TaNbPdTe6 (Cm)

TaNbPdTe6 was derived from Ta2PdS6 (C2/m) by replacing 50% of the Ta by Nb in an ordered pattern, then replacing S by Te.

Method
We optimised the atoms and lattice with plane-wave r2SCAN+rVV10 in our DFT code, keeping the symmetry. We then ran the hybrid HSE06 (our DFT code) and the hybrid HSEsol (our DFT code) on the result. For comparison we relaxed it with rVV10 (our DFT code).

Computing times, on virtual CPUs of a shared AMD EPYC server
Method | k-points | One run
r2SCAN+rVV10 (our DFT code) | 9×9×9 | 3.2 min on 4 CPUs
r2SCAN+rVV10 (VASP) | 9×9×9 | not given
rVV10 (our DFT code) | 9×9×9 | 3.2 min on 2 CPUs
MS-B86bl (VASP) | 9×9×9 | not given
r2SCAN (our DFT code) | 9×9×9 | 2.4 min on 2 CPUs
HSE06 (our DFT code) | 9×9×9 | 2.7 min on 16 CPUs
HSEsol (our DFT code) | 9×9×9 | 2.4 min on 16 CPUs
One run is the wall time to compute the 9-atom cell from scratch, at fixed geometry with those k-points, plus any analysis of its bands, orbitals and charges, which differs between methods.

HSE06 tends to make a metal's bands too wide and its moments too large, so a GGA is often nearer to measurement. HSEsol tends to make a metal's bands too wide and its moments too large, so a GGA is often nearer to measurement. HSEsol is HSE06's screened hybrid on PBEsol in place of PBE. The density of states is a broadened average over interpolated bands, and can be 20% or more from the value at the Fermi level itself.

Structure
data_TaNbPdTe6
_symmetry_space_group_name_H-M 'Cm'
_symmetry_Int_Tables_number 8
_cell_length_a 13.704
_cell_length_b 3.59
_cell_length_c 11.269
_cell_angle_alpha 90
_cell_angle_beta 117.11
_cell_angle_gamma 90
loop_
_atom_site_label
_atom_site_fract_x
_atom_site_fract_y
_atom_site_fract_z
Te1 0.9989 0 0.7658
Te2 0.9997 0 0.2347
Te3 0.7857 0 0.8774
Te4 0.2153 0 0.1223
Te5 0.6626 0 0.5403
Te6 0.338 0 0.4597
Pd1 0.0006 0 0.0012
Nb1 0.6729 0 0.2847
Ta1 0.3262 0 0.714

Properties
Property | r2SCAN+rVV10 | HSE06 | rVV10 | HSEsol
Formation energy (eV/atom) | −0.431 | n/a | −0.301 | n/a
Volume per atom (Å³) | 27.42 | n/a | 28.36 | n/a
Density of states at E_F (states/eV per atom) | 0.27 | 0.20 | 0.31 | 0.21

It has no band gap in r2SCAN+rVV10, and the states at the Fermi level are mainly Te p, Nb d and Ta d. It has none in HSE06 or HSEsol either.